Relaxed structures: V3As2

In V3As2, one As atom in 16 (8-fold site) was replaced by Ga or Bi. All runs used one cell of 40 atoms, in which the atoms and the lattice relaxed.

Ga substituting for As (8-fold site) in V3As2 (P4/m), 1 in 16, spin-polarized, relaxed in r2SCAN (doubtful):
40
Lattice="0 0 6.5857 9.5644 -0.012 0 -0.012 9.537 0" pbc="T T T"
As 7.132 0.83 0
As 0.848 2.448 0.009
V 5.998 2.996 0.001
V 6.542 5.971 0.002
As 8.711 7.099 0.001
As 2.427 8.696 0.002
V 4.776 9.529 0.006
V 2.019 0.976 1.646
V 8.588 2.001 1.646
As 4.325 2.066 1.646
As 7.483 4.307 1.646
V 4.757 4.753 1.646
Ga 2.034 5.231 1.646
As 5.221 7.45 1.646
V 0.944 7.562 1.646
V 7.524 8.551 1.646
V 0.004 0.008 3.295
As 7.132 0.83 3.293
As 0.848 2.448 3.283
V 5.998 2.996 3.292
V 3.045 3.517 3.316
V 9.514 4.746 3.308
V 6.542 5.971 3.291
V 3.576 6.534 3.312
As 8.711 7.099 3.292
As 2.427 8.696 3.291
V 4.776 9.529 3.287
V 2.01 0.981 4.939
As 4.329 2.049 4.939
V 8.595 2.008 4.939
As 7.48 4.303 4.939
V 4.782 4.755 4.939
As 2.075 5.209 4.939
V 0.966 7.53 4.939
As 5.232 7.465 4.939
V 7.536 8.553 4.939
V 0.004 0.008 6.583
V 3.045 3.517 6.563
V 9.514 4.746 6.57
V 3.576 6.534 6.566

Ga substituting for As (8-fold site) in V3As2 (P4/m), 1 in 16, spin-polarized, relaxed in PBEsol:
40
Lattice="0 0 6.472 9.3111 -0.0138 0 -0.0137 9.307 0" pbc="T T T"
V 4.653 0.003 0.013
As 6.943 0.827 0
As 0.847 2.39 0.012
V 5.937 3.005 0.007
V 6.283 5.907 0.008
As 8.456 6.925 0.001
V 2.026 0.953 1.618
As 4.332 1.98 1.618
V 8.361 2.005 1.618
As 7.338 4.324 1.618
V 4.633 4.64 1.618
Ga 1.926 4.969 1.618
V 0.918 7.338 1.618
As 4.956 7.307 1.618
V 7.264 8.337 1.618
V 0.003 0.007 3.24
V 4.653 0.003 3.223
As 6.943 0.827 3.236
As 0.847 2.39 3.224
V 5.937 3.005 3.229
V 6.283 5.907 3.228
As 8.456 6.925 3.235
As 2.359 8.468 3.239
V 3.049 3.345 3.267
V 9.273 4.634 3.28
V 3.375 6.292 3.253
V 2.015 0.96 4.854
As 4.354 1.955 4.854
V 8.37 2.011 4.854
As 7.314 4.317 4.854
V 4.652 4.64 4.854
As 1.977 4.962 4.854
V 0.939 7.284 4.854
As 4.97 7.318 4.854
V 7.273 8.345 4.854
V 3.049 3.345 6.441
V 9.273 4.634 6.428
V 0.003 0.007 6.468
V 3.375 6.292 6.455
As 2.359 8.468 6.469

Bi substituting for As (8-fold site) in V3As2 (P4/m), 1 in 16, spin-polarized, relaxed in r2SCAN (doubtful):
40
Lattice="0 0 6.7493 9.5671 -0.003 0 -0.003 9.5172 0" pbc="T T T"
V 4.796 0.006 0.013
As 7.152 0.816 0.01
V 5.98 2.965 0.024
V 6.576 5.935 0.011
V 2.02 0.997 1.687
V 8.599 1.994 1.687
As 4.282 2.081 1.687
As 7.501 4.263 1.687
V 4.821 4.745 1.687
Bi 1.975 5.226 1.687
As 5.263 7.431 1.687
V 0.898 7.684 1.687
V 7.542 8.53 1.687
V 0.003 0.005 3.382
V 4.796 0.006 3.362
As 7.152 0.816 3.365
As 0.828 2.407 3.387
V 5.98 2.965 3.351
V 6.576 5.935 3.363
As 8.729 7.101 3.384
As 2.437 8.714 3.38
V 3.029 3.511 3.512
V 9.447 4.703 3.491
V 3.651 6.574 3.468
V 2.022 0.983 5.062
As 4.348 2.013 5.062
V 8.579 1.987 5.062
As 7.429 4.243 5.062
V 4.798 4.753 5.062
As 2.082 5.27 5.062
V 0.971 7.546 5.062
As 5.331 7.475 5.062
V 7.572 8.554 5.062
V 3.029 3.511 6.612
V 9.447 4.703 6.633
V 0.003 0.005 6.742
As 0.828 2.407 6.737
V 3.651 6.574 6.656
As 8.729 7.101 6.74
As 2.437 8.714 6.744

Bi substituting for As (8-fold site) in V3As2 (P4/m), 1 in 16, spin-polarized, relaxed in PBEsol:
40
Lattice="0 0 6.5654 9.3551 0.0439 0 0.0436 9.3198 0" pbc="T T T"
V 4.684 0.047 0.016
As 6.984 0.856 0.01
V 5.944 3.023 0.06
V 6.38 5.941 0.053
V 2.029 0.981 1.641
As 4.328 2.013 1.641
V 8.406 2.017 1.641
As 7.438 4.336 1.641
V 4.73 4.68 1.641
Bi 1.838 5.024 1.641
As 5.058 7.365 1.641
V 0.923 7.532 1.641
V 7.369 8.374 1.641
V 5.944 3.023 3.223
V 6.38 5.941 3.23
V 0.006 0.005 3.313
V 4.684 0.047 3.267
As 6.984 0.856 3.272
As 0.838 2.372 3.292
V 3.543 6.362 3.348
As 8.554 6.983 3.296
As 2.446 8.511 3.298
V 3.068 3.336 3.364
V 9.259 4.649 3.634
V 2.055 0.985 4.924
As 4.417 1.972 4.924
V 8.401 2.044 4.924
As 7.215 4.294 4.924
V 4.693 4.672 4.924
As 2.076 5.048 4.924
V 0.992 7.333 4.924
As 5.125 7.375 4.924
V 7.38 8.419 4.924
V 9.259 4.649 6.214
V 0.006 0.005 6.535
V 3.068 3.336 6.484
V 3.543 6.362 6.5
As 2.446 8.511 6.55
As 0.838 2.372 6.556
As 8.554 6.983 6.553
